Relaxed structures: Zr2Ge

The outermost plane of Zr on both faces of a (100) film of Zr2Ge was replaced by Sc, Ti or Hf. The film has 15 atoms in its cell. They relaxed, at the in-plane lattice that an earlier step gave it.

A (100) film of Zr2Ge, about 10 Å thick, relaxed in PBEsol:
15
Lattice="3.9043 0 0 0 7.6863 0 0 0 20.8086" pbc="T T F"
Zr 1.952 7.68 6.283
Ge 0 2.056 6.547
Zr 0 4.834 6.752
Zr 0 7.68 8.397
Zr 1.952 2.809 8.481
Ge 1.952 5.631 8.451
Zr 1.952 0.052 10.404
Ge 0 2.127 10.404
Zr 0 4.938 10.404
Zr 1.952 2.809 12.328
Ge 1.952 5.631 12.358
Zr 0 7.68 12.411
Zr 0 4.834 14.056
Ge 0 2.056 14.262
Zr 1.952 7.68 14.525

A (100) film of Zr2Ge, about 10 Å thick, with Sc for the outermost Zr, relaxed in PBEsol:
15
Lattice="3.9043 0 0 0 7.6863 0 0 0 21.2418" pbc="T T F"
Sc 1.952 0.193 6.359
Ge 0 2.11 6.785
Zr 0 4.797 7.013
Zr 0 7.648 8.551
Zr 1.952 2.767 8.73
Ge 1.952 5.584 8.701
Ge 0 2.047 10.621
Zr 0 4.883 10.621
Zr 1.952 7.684 10.621
Zr 1.952 2.767 12.511
Ge 1.952 5.584 12.541
Zr 0 7.648 12.69
Zr 0 4.797 14.229
Ge 0 2.11 14.457
Sc 1.952 0.193 14.883

A (100) film of Zr2Ge, about 10 Å thick, with Ti for the outermost Zr, spin-polarized, relaxed in PBEsol:
15
Lattice="3.9043 0 0 0 7.6863 0 0 0 21.2418" pbc="T T F"
Ti 1.952 0.197 6.696
Ge 0 2.035 6.774
Zr 0 4.795 7.006
Zr 0 7.635 8.587
Zr 1.952 2.784 8.708
Ge 1.952 5.609 8.68
Zr 1.952 0.024 10.621
Ge 0 2.088 10.621
Zr 0 4.903 10.621
Zr 1.952 2.784 12.534
Ge 1.952 5.609 12.562
Zr 0 7.635 12.655
Zr 0 4.795 14.236
Ti 1.952 0.197 14.546
Ge 0 2.035 14.468

A (100) film of Zr2Ge, about 10 Å thick, with Hf for the outermost Zr, relaxed in PBEsol:
15
Lattice="3.9043 0 0 0 7.6863 0 0 0 21.2418" pbc="T T F"
Hf 1.952 7.666 6.525
Ge 0 2.062 6.754
Zr 0 4.859 6.947
Zr 0 7.679 8.62
Zr 1.952 2.801 8.687
Ge 1.952 5.623 8.666
Zr 1.952 0.049 10.621
Ge 0 2.131 10.621
Zr 0 4.937 10.621
Zr 1.952 2.801 12.555
Ge 1.952 5.623 12.575
Zr 0 7.679 12.622
Zr 0 4.859 14.295
Ge 0 2.062 14.488
Hf 1.952 7.666 14.716
